Relaxed structures: Mg12AuIn3

One point defect at a time was put into Mg12AuIn3: Mg vacancy (site 2 of 5); Au-on-Mg antisite (site 2 of 5); In vacancy (site 2 of 2). The perfect cell has 32 atoms. Its lattice was held, and the atoms relaxed.

A neutral Mg vacancy (site 2 of 5) in Mg12AuIn3 (P4/mmm), 32-atom cell, relaxed in r2SCAN:
{"group": "I4/mmm", "cell": {"a": 6.243, "c": 35.068}, "sites": [["Au", "4d", 0, 0.5, 0.25], ["In", "4c", 0, 0.5, 0], ["In", "8g", 0, 0.5, 0.1275], ["Mg", "2b", 0, 0, 0.5], ["Mg", "4e", 0, 0, 0.1274], ["Mg", "4e", 0, 0, 0.2499], ["Mg", "4e", 0, 0, 0.3729], ["Mg", "16m", 0.2474, 0.2474, 0.0624], ["Mg", "16m", 0.2497, 0.2497, 0.3074]]}

A neutral Mg vacancy (site 2 of 5) in Mg12AuIn3 (P4/mmm), 32-atom cell, relaxed in PBEsol:
{"group": "I4/mmm", "cell": {"a": 6.223, "c": 35.076}, "sites": [["Au", "4d", 0, 0.5, 0.25], ["In", "4c", 0, 0.5, 0], ["In", "8g", 0, 0.5, 0.1275], ["Mg", "2b", 0, 0, 0.5], ["Mg", "4e", 0, 0, 0.1275], ["Mg", "4e", 0, 0, 0.2499], ["Mg", "4e", 0, 0, 0.3728], ["Mg", "16m", 0.2471, 0.2471, 0.0623], ["Mg", "16m", 0.2497, 0.2497, 0.3072]]}

A neutral Au-on-Mg antisite (site 2 of 5) in Mg12AuIn3 (P4/mmm), 32-atom cell, relaxed in r2SCAN:
{"group": "I4/mmm", "cell": {"a": 6.243, "c": 35.068}, "sites": [["Au", "2a", 0, 0, 0], ["Au", "4d", 0, 0.5, 0.25], ["In", "4c", 0, 0.5, 0], ["In", "8g", 0, 0.5, 0.126], ["Mg", "2b", 0, 0, 0.5], ["Mg", "4e", 0, 0, 0.1276], ["Mg", "4e", 0, 0, 0.2497], ["Mg", "4e", 0, 0, 0.3743], ["Mg", "16m", 0.2448, 0.2448, 0.0603], ["Mg", "16m", 0.2491, 0.2491, 0.3077]]}

A neutral Au-on-Mg antisite (site 2 of 5) in Mg12AuIn3 (P4/mmm), 32-atom cell, relaxed in PBEsol:
{"group": "I4/mmm", "cell": {"a": 6.223, "c": 35.076}, "sites": [["Au", "2a", 0, 0, 0], ["Au", "4d", 0, 0.5, 0.25], ["In", "4c", 0, 0.5, 0], ["In", "8g", 0, 0.5, 0.1259], ["Mg", "2b", 0, 0, 0.5], ["Mg", "4e", 0, 0, 0.1275], ["Mg", "4e", 0, 0, 0.2498], ["Mg", "4e", 0, 0, 0.3742], ["Mg", "16m", 0.2447, 0.2447, 0.0603], ["Mg", "16m", 0.2493, 0.2493, 0.3076]]}

A neutral In vacancy (site 2 of 2) in Mg12AuIn3 (P4/mmm), 32-atom cell, relaxed in r2SCAN:
{"group": "I4mm", "cell": {"a": 6.243, "c": 35.068}, "sites": [["Au", "2a", 0, 0, 0.0029], ["Au", "2a", 0, 0, 0.4997], ["In", "2a", 0, 0, 0.2499], ["In", "2a", 0, 0, 0.378], ["In", "2a", 0, 0, 0.621], ["In", "2a", 0, 0, 0.7495], ["In", "2a", 0, 0, 0.8783], ["Mg", "4b", 0, 0.5, 0.1216], ["Mg", "4b", 0, 0.5, 0.2504], ["Mg", "4b", 0, 0.5, 0.3786], ["Mg", "4b", 0, 0.5, 0.4996], ["Mg", "8c", 0.2492, 0.2492, 0.8141], ["Mg", "8c", 0.2494, 0.2494, 0.1861], ["Mg", "8c", 0.2495, 0.2495, 0.5564], ["Mg", "8c", 0.2495, 0.2495, 0.9431]]}

A neutral In vacancy (site 2 of 2) in Mg12AuIn3 (P4/mmm), 32-atom cell, relaxed in PBEsol:
{"group": "I4mm", "cell": {"a": 6.223, "c": 35.076}, "sites": [["Au", "2a", 0, 0, 0.0025], ["Au", "2a", 0, 0, 0.4999], ["In", "2a", 0, 0, 0.2499], ["In", "2a", 0, 0, 0.3781], ["In", "2a", 0, 0, 0.621], ["In", "2a", 0, 0, 0.7494], ["In", "2a", 0, 0, 0.8784], ["Mg", "4b", 0, 0.5, 0.1216], ["Mg", "4b", 0, 0.5, 0.2503], ["Mg", "4b", 0, 0.5, 0.3786], ["Mg", "4b", 0, 0.5, 0.4998], ["Mg", "8c", 0.249, 0.249, 0.1858], ["Mg", "8c", 0.2491, 0.2491, 0.8141], ["Mg", "8c", 0.2495, 0.2495, 0.9432], ["Mg", "8c", 0.2498, 0.2498, 0.5567]]}

A neutral In vacancy (site 2 of 2) in Mg12AuIn3 (P4/mmm), 32-atom cell, relaxed in r2SCAN+SOC:
{"group": "I4mm", "cell": {"a": 6.237, "c": 35.056}, "sites": [["Au", "2a", 0, 0, 0.0029], ["Au", "2a", 0, 0, 0.4997], ["In", "2a", 0, 0, 0.2498], ["In", "2a", 0, 0, 0.3781], ["In", "2a", 0, 0, 0.6209], ["In", "2a", 0, 0, 0.7495], ["In", "2a", 0, 0, 0.8785], ["Mg", "4b", 0, 0.5, 0.1214], ["Mg", "4b", 0, 0.5, 0.2503], ["Mg", "4b", 0, 0.5, 0.3788], ["Mg", "4b", 0, 0.5, 0.4997], ["Mg", "8c", 0.2492, 0.2492, 0.5561], ["Mg", "8c", 0.2492, 0.2492, 0.8142], ["Mg", "8c", 0.2494, 0.2494, 0.186], ["Mg", "8c", 0.2495, 0.2495, 0.9434]]}
